Relaxed structures: In2GaSb3

One point defect at a time was put into In2GaSb3: Sb-on-Ga antisite; In vacancy (site 2 of 2); O interstitial. The perfect cell has 24 atoms. Its lattice was held, and the atoms relaxed.

In2GaSb3 (P21), relaxed in r2SCAN:
{"group": "P2_1", "cell": {"a": 4.524, "b": 7.454, "c": 11.957, "beta": 100.91}, "sites": [["Ga", "2a", 0.389, 0.488, 0.7785], ["In", "2a", 0.0547, 0.4882, 0.1094], ["In", "2a", 0.2774, 0.9885, 0.5546], ["Sb", "2a", 0.0604, 0.8707, 0.1204], ["Sb", "2a", 0.2829, 0.3681, 0.5661], ["Sb", "2a", 0.389, 0.8466, 0.7781]]}

In2GaSb3 (P21), relaxed in PBEsol:
{"group": "P2_1", "cell": {"a": 4.507, "b": 7.415, "c": 11.889, "beta": 100.92}, "sites": [["Ga", "2a", 0.389, 0.488, 0.7788], ["In", "2a", 0.0547, 0.4886, 0.1092], ["In", "2a", 0.2777, 0.9883, 0.5549], ["Sb", "2a", 0.0606, 0.8707, 0.1204], ["Sb", "2a", 0.2827, 0.3678, 0.566], ["Sb", "2a", 0.3891, 0.8467, 0.7784]]}

A neutral Sb-on-Ga antisite in In2GaSb3 (P21), 24-atom cell, relaxed in r2SCAN:
24
Lattice="-4.5243 0 7.4536 -4.5243 0 -7.4536 -2.2621 -11.7415 0" pbc="T T T"
Sb -6.779 -10.305 -6.475
In -4.537 -6.6 -3.666
Ga -6.778 -2.656 -3.7
In -6.825 -10.413 -3.637
Sb -6.776 -5.134 -2.826
Sb -4.79 -1.301 -2.655
Sb -4.521 -9.199 -2.569
Sb -9.042 -9.075 -2.561
In -6.784 -5.318 -0.019
Ga -4.517 -9.17 0.1
Ga -9.053 -9.142 0.102
In -2.261 -5.243 0.147
In -9.019 -1.24 0.135
In -4.547 -1.229 0.157
Sb -6.79 -10.288 0.98
Sb -9.034 -6.653 0.973
Sb -4.534 -6.667 0.953
Sb -6.784 -2.684 0.972
Sb -2.258 -2.583 1.098
In -6.738 -10.41 3.817
In -4.526 -6.51 3.765
Sb -6.804 -2.522 3.862
Sb -6.81 -5.239 4.779
Sb -4.271 -1.316 4.776

A neutral Sb-on-Ga antisite in In2GaSb3 (P21), 24-atom cell, relaxed in PBEsol:
24
Lattice="-4.5066 0 7.4152 -4.5066 0 -7.4152 -2.2533 -11.6739 0" pbc="T T T"
Sb -6.75 -10.238 -6.439
Ga -6.747 -2.672 -3.7
In -6.805 -10.343 -3.615
In -4.502 -6.571 -3.649
Sb -6.746 -5.135 -2.823
Sb -4.496 -9.157 -2.559
Sb -9.021 -9.021 -2.551
Sb -4.799 -1.289 -2.63
In -6.754 -5.288 -0.028
Ga -9.017 -9.09 0.101
Ga -4.496 -9.121 0.1
In -8.972 -1.227 0.144
In -2.249 -5.21 0.153
In -4.53 -1.214 0.169
Sb -4.515 -6.626 0.942
Sb -6.762 -10.219 0.976
Sb -8.993 -6.61 0.964
Sb -6.752 -2.67 0.979
Sb -2.244 -2.56 1.077
In -4.528 -6.465 3.741
In -6.711 -10.372 3.797
Sb -6.791 -2.473 3.854
Sb -6.788 -5.181 4.758
Sb -4.244 -1.333 4.757

A neutral In vacancy (site 2 of 2) in In2GaSb3 (P21), 24-atom cell, relaxed in r2SCAN:
23
Lattice="-4.5243 0 7.4536 -4.5243 0 -7.4536 -2.2621 -11.7415 0" pbc="T T T"
Sb -6.789 -10.339 -6.477
Ga -6.749 -2.56 -3.695
In -6.789 -10.534 -3.61
In -4.524 -6.509 -3.618
Sb -6.803 -5.07 -2.739
Sb -9.059 -9.165 -2.573
Sb -4.518 -9.161 -2.581
Sb -4.521 -1.463 -2.599
Ga -8.995 -9.187 0.117
Ga -4.591 -9.219 0.105
In -6.781 -5.09 0.123
In -2.275 -5.135 0.127
In -9.043 -1.355 0.14
Sb -6.797 -10.601 0.869
Sb -4.548 -6.666 0.962
Sb -9.031 -6.622 0.997
Sb -6.52 -2.412 1.076
Sb -2.502 -2.445 1.076
In -6.787 -10.477 3.723
In -4.527 -6.539 3.8
Ga -6.812 -2.565 3.761
Sb -6.772 -5.073 4.722
Sb -4.52 -1.427 4.719

A neutral In vacancy (site 2 of 2) in In2GaSb3 (P21), 24-atom cell, relaxed in PBEsol:
23
Lattice="-4.5066 0 7.4152 -4.5066 0 -7.4152 -2.2533 -11.6739 0" pbc="T T T"
Sb -6.762 -10.286 -6.435
Ga -6.707 -2.521 -3.695
In -6.763 -10.493 -3.582
In -4.505 -6.472 -3.596
Sb -6.775 -5.025 -2.726
Sb -9.033 -9.121 -2.561
Sb -4.492 -9.12 -2.572
Sb -4.503 -1.461 -2.497
Ga -4.592 -9.197 0.111
Ga -8.946 -9.147 0.128
In -2.274 -5.081 0.135
In -6.746 -5.022 0.132
In -9.009 -1.369 0.167
Sb -6.776 -10.657 0.825
Sb -4.534 -6.636 0.949
Sb -8.99 -6.571 0.986
Sb -2.575 -2.376 1.041
Sb -6.408 -2.33 1.041
In -6.759 -10.442 3.681
Ga -6.799 -2.524 3.721
In -4.507 -6.5 3.779
Sb -6.746 -5.027 4.696
Sb -4.502 -1.437 4.706

A neutral O interstitial in In2GaSb3 (P21), 24-atom cell, relaxed in r2SCAN:
25
Lattice="-4.5243 0 7.4536 -4.5243 0 -7.4536 -2.2621 -11.7415 0" pbc="T T T"
In -4.697 -1.176 -7.273
Sb -6.727 -10.239 -6.454
In -4.207 -6.652 -3.705
Ga -6.592 -2.877 -3.658
In -6.692 -10.423 -3.624
Sb -6.476 -5.337 -2.799
Sb -4.571 -1.398 -2.796
Sb -4.341 -9.239 -2.618
Sb -8.955 -9.098 -2.613
Ga -4.433 -9.086 0.044
In -6.726 -5.206 -0.005
In -2.182 -5.202 0.022
Ga -8.988 -9.115 0.052
In -4.575 -1.286 0.055
Sb -6.706 -10.307 0.861
Sb -8.962 -6.627 0.929
Sb -4.458 -6.595 0.928
Sb -6.898 -2.566 1.021
Sb -2.349 -2.625 1.176
In -6.587 -10.462 3.682
In -4.332 -6.48 3.747
Ga -6.937 -2.584 3.698
Sb -6.593 -5.053 4.644
O -3.592 -2.633 4.75
Sb -4.941 -1.233 4.81

A neutral O interstitial in In2GaSb3 (P21), 24-atom cell, relaxed in PBEsol:
25
Lattice="-4.5066 0 7.4152 -4.5066 0 -7.4152 -2.2533 -11.6739 0" pbc="T T T"
In -4.706 -1.15 -7.224
Sb -6.698 -10.163 -6.414
In -4.168 -6.63 -3.684
In -6.656 -10.357 -3.6
Ga -6.584 -2.861 -3.628
Sb -6.437 -5.322 -2.791
Sb -4.554 -1.389 -2.794
Sb -4.295 -9.21 -2.609
Sb -8.912 -9.046 -2.597
Ga -4.407 -9.025 0.038
In -6.71 -5.163 -0.016
In -2.175 -5.159 0.028
In -4.568 -1.271 0.037
Ga -8.946 -9.061 0.057
Sb -6.671 -10.243 0.845
Sb -8.931 -6.58 0.928
Sb -4.451 -6.542 0.916
Sb -6.89 -2.537 0.991
Sb -2.367 -2.598 1.18
In -6.531 -10.426 3.649
In -4.313 -6.447 3.721
Ga -6.916 -2.574 3.654
Sb -6.555 -5.021 4.624
O -3.584 -2.657 4.795
Sb -4.933 -1.235 4.794
